Relaxed structures: In2GaPAs2

In In2GaPAs2, every In atom was replaced by Al or Sb. Each began in the structure of In2GaPAs2, and the atoms and the lattice relaxed within its symmetry.

In2GaPAs2 (Imm2), relaxed in MS2 (GPAW):
{"group": "Imm2", "cell": {"a": 4.145, "b": 4.158, "c": 17.751}, "sites": [["As", "2a", 0, 0, 0.2484], ["As", "2a", 0, 0, 0.9264], ["Ga", "2b", 0, 0.5, 0.0032], ["In", "2b", 0, 0.5, 0.337], ["In", "2b", 0, 0.5, 0.6595], ["P", "2a", 0, 0, 0.5756]]}

Al2GaPAs2 (Imm2), relaxed in PBEsol (VASP):
{"group": "Imm2", "cell": {"a": 3.961, "b": 3.961, "c": 16.807}, "sites": [["Al", "2b", 0, 0.5, 0.3335], ["Al", "2b", 0, 0.5, 0.6624], ["As", "2a", 0, 0, 0.2479], ["As", "2a", 0, 0, 0.9188], ["Ga", "2b", 0, 0.5, 0.004], ["P", "2a", 0, 0, 0.5833]]}

Al2GaPAs2 (Imm2), relaxed in MS2 (GPAW):
{"group": "Imm2", "cell": {"a": 3.968, "b": 3.976, "c": 16.842}, "sites": [["Al", "2a", 0, 0, 0.3371], ["Al", "2a", 0, 0, 0.6667], ["As", "2b", 0, 0.5, 0.252], ["As", "2b", 0, 0.5, 0.582], ["Ga", "2a", 0, 0, 0.9964], ["P", "2b", 0, 0.5, 0.9158]]}

Sb2GaPAs2 (Imm2), held on the lattice of In2GaPAs2, relaxed in PBEsol (VASP):
{"group": "Imm2", "cell": {"a": 4.138, "b": 4.157, "c": 17.68}, "sites": [["As", "2a", 0, 0, 0.2439], ["As", "2a", 0, 0, 0.9404], ["Ga", "2b", 0, 0.5, 0.0078], ["P", "2a", 0, 0, 0.5656], ["Sb", "2b", 0, 0.5, 0.346], ["Sb", "2b", 0, 0.5, 0.6464]]}

Sb2GaPAs2 (Imm2), held on the lattice of In2GaPAs2, relaxed in PBE+D3(BJ) (CP2K):
{"group": "Imm2", "cell": {"a": 4.16, "b": 4.176, "c": 17.77}, "sites": [["As", "2a", 0, 0, 0.2435], ["As", "2a", 0, 0, 0.9401], ["Ga", "2b", 0, 0.5, 0.0083], ["P", "2a", 0, 0, 0.5659], ["Sb", "2b", 0, 0.5, 0.3457], ["Sb", "2b", 0, 0.5, 0.6464]]}
